Crystal record: Ti4CoGa3 (Pmm2)

This crystal was modelled from Zr4CoGa3 (Pmm2) by replacing Zr by Ti.

VASP relaxed the cell in r2SCAN, with PBE PAW potentials (Ti_sv, Co, Ga_d), a 450 eV cutoff, Gaussian smearing of 0.1 eV. That geometry also served for BEEF-vdW (VASP). A copy was also relaxed with PBEsol (VASP) and the machine-learned potential PET-OMat-S.

Computing times, on virtual CPUs of a shared Intel Xeon server
Method | k-points | One run
r2SCAN (VASP) | 10×10×4 | not given
r2SCAN (GPAW) | 10×10×4 | 3.8 min on 8 CPUs
PBEsol (VASP) | 10×10×4 | not given
BEEF-vdW (VASP) | 10×10×4 | not given
PET-OMat-S | n/a | under 1 s on 1 CPU
One run is the wall time to compute the 8-atom cell from scratch, at fixed geometry with those k-points, plus any analysis of its bands, orbitals and charges, which differs between methods.

The cell's proportions changed by 26% as it relaxed. The properties listed below are for a state with no moment on Co. BEEF-vdW is a GGA with nonlocal correlation for dispersion forces, fitted with surface chemistry in mind. The density of states is a broadened average over interpolated bands, and can be 20% or more from the value at the Fermi level itself.

The crystal is orthorhombic (Pmm2). Its primitive cell in POSCAR format:
Ti4CoGa3
1.0
3.0929 0 0
0 3.9897 0
0 0 9.903
Co Ga Ti
1 3 4
Direct
0 0 0.7491
0 0.5 0.5873
0.5 0 0.236
0.5 0.5 0.0774
0 0 0.9813
0 0.5 0.3229
0.5 0 0.5083
0.5 0.5 0.8034

At 0 K, PET-OMat-S finds a vibration that is very soft or unstable.

Formation energy (eV/atom): r2SCAN gives −0.429, PBEsol gives −0.445, PET-OMat-S gives −0.405
Volume per atom (Å³): r2SCAN gives 15.27, PBEsol gives 14.95, PET-OMat-S gives 15.55
Bulk modulus (GPa): PET-OMat-S gives 123
Density of states at E_F (states/eV per atom): r2SCAN gives 0.71, PBEsol gives 0.81, BEEF-vdW gives 0.82

It has no band gap in r2SCAN, and the states at the Fermi level are mainly Ti d and Co d.